Relaxed structures: SrFBr

Films of SrFBr with (100) faces were cut to different thicknesses. Each has the bulk's composition, and bare surfaces. Indices refer to the conventional cell of the ordered crystal (P4/nmm). The in-plane lattice was held at the bulk's, and all atoms relaxed.

SrFBr (P4/nmm), relaxed in PBE (CP2K):
{"group": "P4/nmm", "origin": 2, "cell": {"a": 4.288, "c": 7.463}, "sites": [["Br", "2c", 0.25, 0.25, 0.6472], ["F", "2a", 0.25, 0.75, 0], ["Sr", "2c", 0.25, 0.25, 0.1858]]}

The (100) surface of SrFBr (P4/nmm), 4.2 Å film, relaxed in r2SCAN (VASP):
6
Lattice="4.2253 0 0 0 7.384 0 0 0 15.0867" pbc="T T F"
Br 2.113 3.138 5.836
F 0 6.718 6.847
Sr 2.113 5.725 7.517
Sr 0 1.659 7.569
F 2.113 0.666 8.239
Br 0 4.246 9.251

The (100) surface of SrFBr (P4/nmm), 4.2 Å film, relaxed in PBE (CP2K):
6
Lattice="4.2882 0 0 0 7.4628 0 0 0 15.0867" pbc="T T F"
Br 2.144 3.17 5.838
F 0 6.791 6.842
Sr 2.144 5.786 7.512
Sr 0 1.677 7.575
F 2.144 0.672 8.244
Br 0 4.293 9.249

The (100) surface of SrFBr (P4/nmm), 6.3 Å film, relaxed in r2SCAN (VASP):
9
Lattice="4.2253 0 0 0 7.384 0 0 0 17.1734" pbc="T T F"
Br 2.113 2.746 6.38
F 0 7.102 6.459
Sr 2.113 6.024 6.634
F 2.113 0.096 8.587
Sr 0 1.54 8.587
Br 0 4.78 8.587
Sr 2.113 6.024 10.539
F 0 7.102 10.714
Br 2.113 2.746 10.793

The (100) surface of SrFBr (P4/nmm), 6.3 Å film, relaxed in PBEsol (GPAW):
9
Lattice="4.1824 0 0 0 7.2992 0 0 0 17.1734" pbc="T T F"
Br 2.091 2.725 6.432
F 0 6.985 6.384
Sr 2.091 5.948 6.641
F 2.091 0.104 8.587
Sr 0 1.562 8.587
Br 0 4.74 8.587
Sr 2.091 5.948 10.533
Br 2.091 2.725 10.742
F 0 6.985 10.79

The (100) surface of SrFBr (P4/nmm), 6.3 Å film, relaxed in PBE (CP2K):
9
Lattice="4.2882 0 0 0 7.4628 0 0 0 17.1734" pbc="T T F"
F 0 7.082 6.249
Br 2.144 2.773 6.401
Sr 2.144 6.102 6.571
F 2.144 0.111 8.587
Sr 0 1.657 8.587
Br 0 4.886 8.587
Sr 2.144 6.102 10.602
Br 2.144 2.773 10.772
F 0 7.082 10.925

The (100) surface of SrFBr (P4/nmm), 8.3 Å film, relaxed in r2SCAN (VASP):
12
Lattice="4.2253 0 0 0 7.384 0 0 0 19.2601" pbc="T T F"
Br 2.113 2.663 6.304
F 0 6.918 6.46
Sr 2.113 5.774 6.766
Sr 0 1.304 8.317
F 2.113 7.364 8.569
Br 0 4.776 8.792
Br 2.113 2.608 10.469
F 0 0.02 10.691
Sr 2.113 6.08 10.943
Sr 0 1.61 12.494
F 2.113 0.466 12.801
Br 0 4.721 12.957

The (100) surface of SrFBr (P4/nmm), 8.3 Å film, relaxed in PBEsol (GPAW):
12
Lattice="4.1824 0 0 0 7.2992 0 0 0 19.2601" pbc="T T F"
Br 2.091 2.642 6.343
F 0 6.84 6.478
Sr 2.091 5.709 6.798
Sr 0 1.307 8.327
F 2.091 7.284 8.583
Br 0 4.7 8.799
Br 2.091 2.599 10.461
F 0 0.015 10.677
Sr 2.091 5.992 10.933
Sr 0 1.591 12.462
F 2.091 0.459 12.782
Br 0 4.657 12.917

The (100) surface of SrFBr (P4/nmm), 8.3 Å film, relaxed in PBE (CP2K):
12
Lattice="4.2882 0 0 0 7.4628 0 0 0 19.2601" pbc="T T F"
Br 2.144 2.7 6.253
F 0 6.95 6.406
Sr 2.144 5.814 6.733
Sr 0 1.327 8.264
F 2.144 7.459 8.525
Br 0 4.812 8.789
Br 2.144 2.651 10.471
F 0 0.004 10.735
Sr 2.144 6.136 10.996
Sr 0 1.649 12.528
F 2.144 0.512 12.854
Br 0 4.762 13.007

The (100) surface of SrFBr (P4/nmm), 10.4 Å film, relaxed in r2SCAN (VASP):
15
Lattice="4.2253 0 0 0 7.384 0 0 0 21.3468" pbc="T T F"
Br 2.113 2.762 6.299
F 0 7.017 6.442
Sr 2.113 5.895 6.681
Sr 0 1.471 8.394
F 2.113 0.086 8.492
Br 0 4.792 8.725
F 0 0.106 10.673
Br 2.113 2.53 10.673
Sr 2.113 6.245 10.673
Br 0 4.792 12.621
F 2.113 0.086 12.855
Sr 0 1.471 12.953
Sr 2.113 5.895 14.666
F 0 7.017 14.905
Br 2.113 2.762 15.048

The (100) surface of SrFBr (P4/nmm), 10.4 Å film, relaxed in PBEsol (GPAW):
15
Lattice="4.1824 0 0 0 7.2992 0 0 0 21.3468" pbc="T T F"
Br 2.091 2.735 6.358
F 0 6.925 6.457
Sr 2.091 5.822 6.72
Sr 0 1.467 8.422
F 2.091 0.087 8.516
Br 0 4.723 8.747
F 0 0.11 10.673
Br 2.091 2.535 10.673
Sr 2.091 6.157 10.673
Br 0 4.723 12.6
F 2.091 0.087 12.831
Sr 0 1.467 12.925
Sr 2.091 5.822 14.626
F 0 6.925 14.889
Br 2.091 2.735 14.989

The (100) surface of SrFBr (P4/nmm), 10.4 Å film, relaxed in PBE (CP2K):
15
Lattice="4.2882 0 0 0 7.4628 0 0 0 21.3468" pbc="T T F"
Br 2.144 2.803 6.256
F 0 7.043 6.353
Sr 2.144 5.95 6.618
F 2.144 0.094 8.448
Sr 0 1.514 8.358
Br 0 4.839 8.708
F 0 0.11 10.673
Br 2.144 2.577 10.673
Sr 2.144 6.322 10.673
Br 0 4.839 12.639
F 2.144 0.094 12.899
Sr 0 1.514 12.989
Sr 2.144 5.95 14.729
F 0 7.043 14.993
Br 2.144 2.803 15.091
